Relaxed structures: LiMgN

In LiMgN, one Li atom in 16 was replaced by Cd or Pb. All runs used one cell of 48 atoms, in which the atoms and the lattice relaxed.

LiMgN (F-43m), relaxed in r2SCAN:
{"group": "F-43m", "cell": {"a": 4.959}, "sites": [["Li", "4a", 0, 0, 0], ["Mg", "4b", 0, 0, 0.5], ["N", "4d", 0.25, 0.25, 0.75]]}

Cd substituting for Li in LiMgN (F-43m), 1 in 16, spin-polarized, relaxed in r2SCAN:
{"group": "I-43m", "cell": {"a": 10.043}, "sites": [["Cd", "2a", 0, 0, 0], ["Li", "6b", 0, 0, 0.5], ["Li", "24g", 0.0054, 0.2511, 0.2511], ["Mg", "8c", 0.2444, 0.2444, 0.7556], ["Mg", "12d", 0, 0.25, 0.5], ["Mg", "12e", 0, 0, 0.2611], ["N", "8c", 0.1328, 0.1328, 0.1328], ["N", "24g", 0.1238, 0.3758, 0.3758]]}

Cd substituting for Li in LiMgN (F-43m), 1 in 16, spin-polarized, relaxed in PBEsol:
{"group": "I-43m", "cell": {"a": 10.052}, "sites": [["Cd", "2a", 0, 0, 0], ["Li", "6b", 0, 0, 0.5], ["Li", "24g", 0.0048, 0.2511, 0.2511], ["Mg", "8c", 0.2448, 0.2448, 0.7552], ["Mg", "12d", 0, 0.25, 0.5], ["Mg", "12e", 0, 0, 0.2611], ["N", "8c", 0.132, 0.132, 0.132], ["N", "24g", 0.1238, 0.3756, 0.3756]]}

Pb substituting for Li in LiMgN (F-43m), 1 in 16, spin-polarized, relaxed in r2SCAN:
{"group": "I-43m", "cell": {"a": 10.115}, "sites": [["Li", "6b", 0, 0, 0.5], ["Li", "24g", 0.0128, 0.2521, 0.2521], ["Mg", "8c", 0.2384, 0.2384, 0.7616], ["Mg", "12d", 0, 0.25, 0.5], ["Mg", "12e", 0, 0, 0.2663], ["N", "8c", 0.141, 0.141, 0.141], ["N", "24g", 0.1228, 0.1228, 0.6229], ["Pb", "2a", 0, 0, 0]]}

Pb substituting for Li in LiMgN (F-43m), 1 in 16, spin-polarized, relaxed in PBEsol:
{"group": "I-43m", "cell": {"a": 10.124}, "sites": [["Li", "6b", 0, 0, 0.5], ["Li", "24g", 0.0122, 0.252, 0.252], ["Mg", "8c", 0.2387, 0.2387, 0.7613], ["Mg", "12d", 0, 0.25, 0.5], ["Mg", "12e", 0, 0, 0.2666], ["N", "8c", 0.14, 0.14, 0.14], ["N", "24g", 0.1229, 0.3769, 0.3769], ["Pb", "2a", 0, 0, 0]]}
